Relaxed structures from a DFT study of Sb on In's site in In2O3 (Ia-3); S6-symmetric In site

They can include metastable forms, forms that only their symmetry keeps from distorting, and reference structures, such as a clean host or a free molecule. Many lattices were held, and may come from another functional.

A supercell with the defect (31 In, 48 O and 1 Sb atoms, charge +2), relaxed in r2SCAN:
80
Lattice="0 0 -10.1756 0 10.1756 0 10.1756 0 0" pbc="T T T"
In 2.558 2.908 -10.139
O 8.85 8.903 -9.351
O 3.69 1.358 -9.213
O 6.527 3.755 -9.2
O 1.415 6.488 -9.197
O 9.351 1.326 -8.903
O 6.488 0.979 -8.76
O 0.962 3.69 -8.817
O 8.82 6.112 -8.77
O 6.055 6.538 -8.845
O 4.063 8.77 -8.82
O 1.273 9.351 -8.849
O 3.745 4.132 -8.736
In 5.101 2.566 -7.964
In 0 7.61 -7.964
In 2.908 0.037 -7.618
In 7.964 -0.001 -7.61
In 2.212 5.101 -7.61
In 7.289 5.109 -7.628
In 0.037 2.558 -7.268
In 5.067 7.628 -7.289
O 1.358 0.962 -6.486
O 8.845 4.12 -6.538
O 3.742 6.069 -6.504
O 9.197 8.76 -6.488
O 6.421 9.2 -6.527
O 4.132 1.439 -6.431
O 6.07 3.671 -6.434
O 0.976 6.527 -6.421
O 8.77 1.356 -6.112
O 6.504 6.434 -6.069
O 3.638 8.845 -6.055
O 1.439 3.745 -6.044
In 0 0 -5.088
In 5.088 0 -5.088
In 2.566 2.212 -5.075
In 7.628 2.887 -5.109
In 0 5.088 -5.088
In 5.088 5.088 -5.088
In 2.548 7.289 -5.067
In 7.61 7.964 -5.101
O 6.538 1.33 -4.12
O 3.671 3.742 -4.106
O 8.736 6.431 -4.132
O 1.405 8.82 -4.063
O 9.2 3.649 -3.755
O 0.979 1.416 -3.688
O 6.434 4.106 -3.671
O 4.106 6.504 -3.742
O 6.044 8.736 -3.745
O 8.818 9.214 -3.69
O 3.755 0.976 -3.649
O 1.33 6.055 -3.638
In 5.109 2.548 -2.887
In 10.139 7.618 -2.908
In 2.211 0 -2.566
In 7.964 5.075 -2.566
In 7.268 10.139 -2.558
In 2.887 5.067 -2.548
In 0 2.566 -2.211
In 5.075 7.61 -2.212
O 6.112 1.405 -1.356
O 1.356 4.063 -1.405
O 6.431 6.044 -1.439
O 9.214 6.486 -1.358
O 3.688 9.197 -1.415
O 8.903 0.825 -1.326
O 4.121 3.638 -1.33
O 0.825 8.849 -1.273
O 8.76 3.688 -0.979
O 3.649 6.421 -0.976
O 6.486 8.818 -0.962
O 1.326 1.273 -0.825
Sb 0 0 0
In 5.088 0 0
In 7.61 2.211 0
In 0 5.088 0
In 5.088 5.088 0
In 7.618 7.268 -0.037
In 2.566 7.964 0

A supercell with the defect (63 In, 96 O and 1 Sb atoms, charge +2), relaxed in r2SCAN:
160
Lattice="-10.1756 -10.1756 0 -10.1756 0 -10.1756 0 -10.1756 -10.1756" pbc="T T T"
O -11.496 -11.45 -19.524
O -14.283 -13.823 -19.017
O -16.605 -16.225 -18.91
In -13.062 -15.253 -17.81
In -12.384 -10.181 -17.783
In -15.275 -12.726 -17.463
In -10.138 -7.624 -17.44
O -16.608 -14.286 -16.682
O -11.152 -11.596 -16.671
O -13.92 -11.154 -16.695
O -8.821 -9.217 -16.693
O -16.225 -18.91 -16.605
O -14.286 -16.682 -16.608
O -11.586 -8.825 -16.29
O -18.91 -16.604 -16.225
O -13.84 -13.917 -16.239
In -12.725 -17.463 -15.275
In -15.264 -15.264 -15.264
In -17.81 -13.062 -15.253
In -12.73 -12.385 -15.262
In -10.167 -10.18 -15.266
In -7.62 -7.973 -15.248
O -13.824 -19.016 -14.282
O -16.682 -16.608 -14.286
O -11.6 -13.918 -14.298
O -8.755 -11.526 -14.295
O -13.827 -8.836 -14.307
O -11.154 -16.695 -13.921
O -16.239 -13.84 -13.917
O -14.297 -11.6 -13.918
O -11.524 -11.149 -13.87
O -9.203 -8.754 -13.925
O -11.143 -6.522 -13.929
O -13.917 -16.239 -13.84
O -19.017 -14.282 -13.824
O -8.836 -14.307 -13.827
O -6.422 -9.208 -13.829
In -15.253 -17.81 -13.062
In -10.175 -12.726 -13.061
In -17.463 -15.275 -12.726
In -12.385 -15.261 -12.73
In -13.061 -10.175 -12.726
In -7.974 -10.18 -12.716
In -2.911 -10.214 -12.727
In -12.378 -5.104 -12.731
In -10.181 -17.783 -12.384
In -15.262 -12.73 -12.385
In -5.104 -12.731 -12.379
In -10.172 -7.635 -12.377
O -8.825 -16.29 -11.586
O -13.918 -14.298 -11.6
O -16.671 -11.152 -11.596
O -6.426 -11.149 -11.597
O -11.521 -9.208 -11.606
O -8.825 -6.056 -11.596
O -11.45 -19.524 -11.497
O -11.149 -13.87 -11.524
O -9.208 -11.606 -11.521
O -14.295 -8.755 -11.526
O -4.062 -8.765 -11.526
O -6.044 -6.524 -11.515
O -11.135 -3.658 -11.53
O -19.523 -11.497 -11.45
O -11.596 -16.671 -11.152
O -16.695 -13.921 -11.154
O -6.522 -13.929 -11.144
O -13.87 -11.524 -11.149
O -3.658 -11.53 -11.135
O -8.745 -8.831 -11.143
O -11.597 -6.426 -11.148
In -10.18 -15.266 -10.167
In -12.726 -13.061 -10.175
In -17.783 -12.384 -10.181
In -7.635 -12.377 -10.172
In -15.266 -10.167 -10.18
In -10.176 -10.176 -10.176
In -5.085 -10.185 -10.171
In -12.717 -7.974 -10.179
In -2.568 -7.967 -10.17
In -7.625 -7.29 -10.176
In -10.171 -5.085 -10.185
In -5.088 -5.088 -10.176
In -12.728 -2.911 -10.214
In -7.624 -17.44 -10.138
O -8.754 -13.925 -9.203
O -11.606 -11.521 -9.208
O -16.693 -8.822 -9.216
O -6.481 -8.827 -9.203
O -13.829 -6.422 -9.208
O -3.656 -6.431 -9.197
O -8.755 -3.68 -9.199
O -0.828 -8.855 -8.902
O -8.902 -0.827 -8.854
O -9.216 -16.693 -8.821
O -11.526 -14.295 -8.755
O -14.308 -13.827 -8.836
O -16.289 -11.586 -8.825
O -6.056 -11.596 -8.825
O -13.925 -9.203 -8.754
O -3.681 -9.199 -8.755
O -11.144 -8.745 -8.831
O -9.203 -6.481 -8.827
O -6.433 -6.054 -8.752
O -11.526 -4.062 -8.765
O -8.831 -11.143 -8.745
In -10.18 -12.716 -7.974
In -15.248 -7.62 -7.973
In -5.09 -7.621 -7.966
In -10.17 -2.568 -7.967
In -7.973 -15.248 -7.62
In -12.377 -10.172 -7.635
In -7.29 -10.176 -7.625
In -17.44 -10.138 -7.624
In -7.966 -5.09 -7.621
In -2.888 -5.077 -7.626
In -10.176 -7.625 -7.29
In -5.098 -2.541 -7.289
O -13.929 -11.144 -6.522
O -8.827 -9.203 -6.481
O -1.335 -6.069 -6.527
O -11.515 -6.044 -6.524
O -6.434 -4.112 -6.511
O -9.208 -13.829 -6.422
O -11.148 -11.597 -6.426
O -6.054 -8.752 -6.434
O -4.112 -6.511 -6.434
O -9.197 -3.656 -6.431
O -11.596 -8.825 -6.056
O -8.751 -6.433 -6.054
O -3.669 -3.743 -6.065
O -6.528 -1.335 -6.069
O -6.524 -11.515 -6.044
In -12.731 -12.378 -5.104
In -10.185 -10.171 -5.085
In -5.088 -10.176 -5.088
In -7.621 -7.966 -5.09
In -2.541 -7.289 -5.098
In -10.176 -5.088 -5.088
In -5.087 -5.087 -5.087
In 0 -5.088 -5.088
In -7.626 -2.888 -5.077
In -5.088 0 -5.088
O -8.765 -11.526 -4.062
O -6.511 -6.434 -4.112
O -1.442 -3.747 -4.126
O -11.53 -11.135 -3.658
O -6.431 -9.197 -3.657
O -9.199 -8.755 -3.68
O -3.743 -6.065 -3.669
O -6.065 -3.669 -3.744
O -4.126 -1.441 -3.747
In -10.214 -12.728 -2.911
In -5.077 -7.626 -2.888
In -7.967 -10.171 -2.568
In -7.289 -5.098 -2.541
O -3.747 -4.126 -1.441
O -6.069 -6.528 -1.335
O -8.855 -8.902 -0.827
In -5.088 -5.088 0
Sb 0 0 0

A supercell with the defect (31 In, 48 O and 1 Sb atoms, charge +2), relaxed in HSE06:
80
Lattice="0 0 -10.1514 0 10.1514 0 10.1514 0 0" pbc="T T T"
In 2.552 2.902 -10.112
In 2.561 7.948 -10.15
O 8.833 8.884 -9.333
O 3.684 1.357 -9.19
O 6.51 3.743 -9.176
O 1.411 6.476 -9.174
O 9.333 1.318 -8.884
O 0.961 3.684 -8.795
O 8.797 6.1 -8.752
O 6.042 6.521 -8.824
O 4.051 8.752 -8.797
O 1.268 9.333 -8.833
O 6.476 0.977 -8.741
O 3.735 4.121 -8.717
In 5.09 2.56 -7.946
In 10.15 7.591 -7.948
In 2.902 0.039 -7.599
In 7.948 0.002 -7.591
In 2.205 5.09 -7.591
In 7.27 5.096 -7.61
In 5.055 7.61 -7.27
In 0.039 2.552 -7.249
O 1.357 0.961 -6.467
O 8.824 4.109 -6.521
O 3.732 6.057 -6.488
O 9.174 8.741 -6.476
O 6.408 9.177 -6.51
O 4.121 1.435 -6.417
O 6.057 3.663 -6.419
O 0.975 6.51 -6.408
O 8.752 1.354 -6.1
O 6.488 6.419 -6.057
O 1.435 3.735 -6.031
O 3.631 8.824 -6.042
In 0 0 -5.076
In 5.076 0 -5.076
In 2.56 2.205 -5.062
In 7.61 2.881 -5.096
In 0 5.076 -5.076
In 5.076 5.076 -5.076
In 2.541 7.27 -5.055
In 7.591 7.946 -5.089
O 6.521 1.328 -4.109
O 3.663 3.732 -4.094
O 8.717 6.417 -4.121
O 1.399 8.797 -4.051
O 0.977 1.411 -3.675
O 9.177 3.641 -3.743
O 6.419 4.094 -3.663
O 4.094 6.488 -3.733
O 6.031 8.717 -3.735
O 8.795 9.19 -3.684
O 3.743 0.975 -3.641
O 1.328 6.042 -3.631
In 5.096 2.541 -2.881
In 10.112 7.599 -2.902
In 7.946 5.062 -2.56
In 2.203 10.15 -2.561
In 7.249 10.112 -2.552
In 2.881 5.055 -2.541
In 0.002 2.561 -2.203
In 5.062 7.591 -2.205
O 6.1 1.399 -1.354
O 1.354 4.051 -1.399
O 6.417 6.031 -1.435
O 9.19 6.467 -1.357
O 3.675 9.174 -1.411
O 8.884 0.819 -1.318
O 4.109 3.631 -1.328
O 0.819 8.833 -1.268
O 8.741 3.675 -0.977
O 3.641 6.408 -0.975
O 6.467 8.795 -0.961
O 1.318 1.268 -0.819
Sb 0 0 0
In 5.076 0 0
In 7.591 2.203 -0.001
In 0 5.076 0
In 5.076 5.076 0
In 7.599 7.249 -0.039

A supercell with the defect (31 In, 48 O and 1 Sb atoms, charge +2), relaxed in PBEsol:
80
Lattice="0 0 -10.1698 0 10.1698 0 10.1698 0 0" pbc="T T T"
In 2.565 7.96 -10.169
In 2.558 2.91 -10.132
O 8.835 8.894 -9.336
O 3.688 1.358 -9.206
O 6.521 3.752 -9.194
O 1.414 6.481 -9.19
O 9.336 1.335 -8.894
O 6.481 0.98 -8.756
O 0.964 3.688 -8.812
O 8.815 6.108 -8.767
O 6.053 6.531 -8.84
O 4.062 8.767 -8.815
O 1.276 9.336 -8.835
O 3.744 4.129 -8.731
In 5.099 2.564 -7.961
In 10.169 7.605 -7.96
In 2.91 0.038 -7.612
In 7.96 0.001 -7.605
In 2.208 5.099 -7.606
In 7.283 5.105 -7.624
In 0.038 2.558 -7.26
In 5.064 7.624 -7.283
O 1.358 0.964 -6.482
O 8.84 4.116 -6.531
O 3.74 6.067 -6.498
O 9.19 8.756 -6.481
O 6.418 9.194 -6.521
O 4.129 1.439 -6.426
O 6.067 3.671 -6.43
O 0.976 6.521 -6.418
O 8.767 1.355 -6.108
O 6.498 6.43 -6.067
O 3.639 8.84 -6.053
O 1.439 3.744 -6.041
In 0 0 -5.085
In 5.085 0 -5.085
In 2.564 2.208 -5.071
In 7.624 2.887 -5.105
In 0 5.085 -5.085
In 5.085 5.085 -5.085
In 2.546 7.283 -5.064
In 7.606 7.961 -5.099
O 6.531 1.33 -4.116
O 3.671 3.74 -4.102
O 8.731 6.426 -4.129
O 1.402 8.815 -4.062
O 9.194 3.649 -3.752
O 0.98 1.414 -3.688
O 6.43 4.102 -3.671
O 4.102 6.498 -3.74
O 6.041 8.731 -3.744
O 8.812 9.206 -3.688
O 3.752 0.976 -3.649
O 1.33 6.053 -3.639
In 5.105 2.546 -2.887
In 10.132 7.612 -2.91
In 7.961 5.071 -2.564
In 7.26 10.132 -2.558
In 2.209 10.169 -2.565
In 2.887 5.064 -2.546
In 0.001 2.565 -2.209
In 5.071 7.606 -2.208
O 6.108 1.402 -1.355
O 1.355 4.062 -1.402
O 6.426 6.041 -1.439
O 9.206 6.482 -1.358
O 3.688 9.19 -1.414
O 8.894 0.834 -1.335
O 4.116 3.639 -1.33
O 0.834 8.835 -1.276
O 8.756 3.688 -0.98
O 3.649 6.418 -0.976
O 6.482 8.812 -0.964
O 1.335 1.276 -0.834
Sb 0 0 0
In 5.085 0 0
In 7.605 2.209 -0.001
In 0 5.085 0
In 5.085 5.085 0
In 7.612 7.26 -0.038
